Relaxed structures: Mg2Zn3Al

In Mg2Zn3Al, one Zn atom in 12 was replaced by Li, Cu or Hg. All runs used one cell of 24 atoms, in which the atoms and the lattice relaxed.

Mg2Zn3Al (R-3m), relaxed in PBEsol (VASP):
{"group": "R-3m", "cell": {"a": 5.212, "c": 12.704}, "sites": [["Al", "3a", 0, 0, 0], ["Mg", "6c", 0, 0, 0.3747], ["Zn", "9d", 0, 0.5, 0.5]]}

Mg2Zn3Al (R-3m), relaxed in optPBE-vdW (VASP):
{"group": "R-3m", "cell": {"a": 5.315, "c": 12.862}, "sites": [["Al", "3a", 0, 0, 0], ["Mg", "6c", 0, 0, 0.3741], ["Zn", "9d", 0, 0.5, 0.5]]}

Li substituting for Zn in Mg2Zn3Al (R-3m), 1 in 12, relaxed in r2SCAN (VASP):
{"group": "C2/m", "cell": {"a": 10.392, "b": 10.444, "c": 7.346, "beta": 90.2}, "sites": [["Al", "4h", 0, 0.2484, 0.5], ["Al", "4i", 0.2486, 0.5, 0.0001], ["Li", "2a", 0, 0, 0], ["Mg", "4i", 0.1236, 0.5, 0.6238], ["Mg", "4i", 0.1263, 0, 0.6235], ["Mg", "8j", 0.1249, 0.2501, 0.8734], ["Zn", "2b", 0, 0.5, 0], ["Zn", "4f", 0.25, 0.25, 0.5], ["Zn", "8j", 0.1231, 0.3751, 0.2518], ["Zn", "8j", 0.1258, 0.1244, 0.2482]]}

Li substituting for Zn in Mg2Zn3Al (R-3m), 1 in 12, relaxed in PBEsol (VASP):
{"group": "C2/m", "cell": {"a": 10.412, "b": 10.43, "c": 7.337, "beta": 90.47}, "sites": [["Al", "4h", 0, 0.2489, 0.5], ["Al", "4i", 0.2491, 0.5, 0.9997], ["Li", "2a", 0, 0, 0], ["Mg", "4i", 0.124, 0.5, 0.6233], ["Mg", "4i", 0.1263, 0, 0.6237], ["Mg", "8j", 0.1243, 0.2499, 0.8743], ["Zn", "2b", 0, 0.5, 0], ["Zn", "4f", 0.25, 0.25, 0.5], ["Zn", "8j", 0.1238, 0.375, 0.2511], ["Zn", "8j", 0.1254, 0.1244, 0.2492]]}

Li substituting for Zn in Mg2Zn3Al (R-3m), 1 in 12, relaxed in optPBE-vdW (VASP):
{"group": "C2/m", "cell": {"a": 10.566, "b": 10.634, "c": 7.441, "beta": 90.55}, "sites": [["Al", "4h", 0, 0.2487, 0.5], ["Al", "4i", 0.2494, 0.5, 0.0004], ["Li", "2a", 0, 0, 0], ["Mg", "4i", 0.124, 0.5, 0.6242], ["Mg", "4i", 0.1259, 0, 0.6245], ["Mg", "8j", 0.1246, 0.2493, 0.8738], ["Zn", "2b", 0, 0.5, 0], ["Zn", "4f", 0.25, 0.25, 0.5], ["Zn", "8j", 0.1233, 0.1245, 0.2466], ["Zn", "8j", 0.1236, 0.3751, 0.2518]]}

Cu substituting for Zn in Mg2Zn3Al (R-3m), 1 in 12, relaxed in r2SCAN (VASP):
{"group": "C2/m", "cell": {"a": 10.314, "b": 10.399, "c": 7.34, "beta": 90.37}, "sites": [["Al", "4h", 0, 0.2512, 0.5], ["Al", "4i", 0.2455, 0, 0.9991], ["Cu", "2a", 0, 0, 0], ["Mg", "4i", 0.1236, 0, 0.6277], ["Mg", "4i", 0.1258, 0.5, 0.6259], ["Mg", "8j", 0.1239, 0.249, 0.8755], ["Zn", "2b", 0, 0.5, 0], ["Zn", "4f", 0.25, 0.25, 0.5], ["Zn", "8j", 0.1213, 0.1246, 0.2473], ["Zn", "8j", 0.1262, 0.3751, 0.2492]]}

Cu substituting for Zn in Mg2Zn3Al (R-3m), 1 in 12, relaxed in PBEsol (VASP):
{"group": "C2/m", "cell": {"a": 10.328, "b": 10.389, "c": 7.329, "beta": 90.62}, "sites": [["Al", "4h", 0, 0.251, 0.5], ["Al", "4i", 0.2454, 0, 0.9988], ["Cu", "2a", 0, 0, 0], ["Mg", "4i", 0.1238, 0, 0.6273], ["Mg", "4i", 0.1263, 0.5, 0.6255], ["Mg", "8j", 0.1236, 0.2488, 0.8761], ["Zn", "2b", 0, 0.5, 0], ["Zn", "4f", 0.25, 0.25, 0.5], ["Zn", "8j", 0.1213, 0.1246, 0.2473], ["Zn", "8j", 0.1258, 0.3752, 0.2494]]}

Cu substituting for Zn in Mg2Zn3Al (R-3m), 1 in 12, relaxed in optPBE-vdW (VASP):
{"group": "C2/m", "cell": {"a": 10.468, "b": 10.597, "c": 7.453, "beta": 90.39}, "sites": [["Al", "4h", 0, 0.2511, 0.5], ["Al", "4i", 0.2452, 0, 0.9991], ["Cu", "2a", 0, 0, 0], ["Mg", "4i", 0.1232, 0, 0.6279], ["Mg", "4i", 0.1259, 0.5, 0.6261], ["Mg", "8j", 0.1242, 0.2487, 0.8754], ["Zn", "2b", 0, 0.5, 0], ["Zn", "4f", 0.25, 0.25, 0.5], ["Zn", "8j", 0.1205, 0.1247, 0.2469], ["Zn", "8j", 0.1261, 0.3751, 0.2492]]}

Hg substituting for Zn in Mg2Zn3Al (R-3m), 1 in 12, relaxed in r2SCAN (VASP):
{"group": "C2/m", "cell": {"a": 10.575, "b": 10.394, "c": 7.431, "beta": 91.71}, "sites": [["Al", "4h", 0, 0.2505, 0.5], ["Al", "4i", 0.244, 0, 0.0024], ["Hg", "2b", 0, 0.5, 0], ["Mg", "4i", 0.1212, 0, 0.3765], ["Mg", "4i", 0.1251, 0.5, 0.3775], ["Mg", "8j", 0.127, 0.2481, 0.1257], ["Zn", "2a", 0, 0, 0], ["Zn", "4f", 0.25, 0.25, 0.5], ["Zn", "8j", 0.1234, 0.1245, 0.7489], ["Zn", "8j", 0.1354, 0.3742, 0.7408]]}

Hg substituting for Zn in Mg2Zn3Al (R-3m), 1 in 12, relaxed in PBEsol (VASP):
{"group": "C2/m", "cell": {"a": 10.581, "b": 10.371, "c": 7.429, "beta": 91.64}, "sites": [["Al", "4h", 0, 0.2501, 0.5], ["Al", "4i", 0.2439, 0, 0.0032], ["Hg", "2b", 0, 0.5, 0], ["Mg", "4i", 0.1214, 0, 0.3769], ["Mg", "4i", 0.1255, 0.5, 0.3779], ["Mg", "8j", 0.1267, 0.2482, 0.1256], ["Zn", "2a", 0, 0, 0], ["Zn", "4f", 0.25, 0.25, 0.5], ["Zn", "8j", 0.124, 0.1247, 0.7494], ["Zn", "8j", 0.1347, 0.3744, 0.7407]]}

Hg substituting for Zn in Mg2Zn3Al (R-3m), 1 in 12, relaxed in optPBE-vdW (VASP):
{"group": "C2/m", "cell": {"a": 10.803, "b": 10.541, "c": 7.563, "beta": 92.68}, "sites": [["Al", "4h", 0, 0.25, 0.5], ["Al", "4i", 0.2433, 0, 0.0037], ["Hg", "2b", 0, 0.5, 0], ["Mg", "4i", 0.1199, 0, 0.3779], ["Mg", "4i", 0.1238, 0.5, 0.3774], ["Mg", "8j", 0.1276, 0.2482, 0.1252], ["Zn", "2a", 0, 0, 0], ["Zn", "4f", 0.25, 0.25, 0.5], ["Zn", "8j", 0.1237, 0.1252, 0.7502], ["Zn", "8j", 0.1371, 0.3753, 0.7384]]}
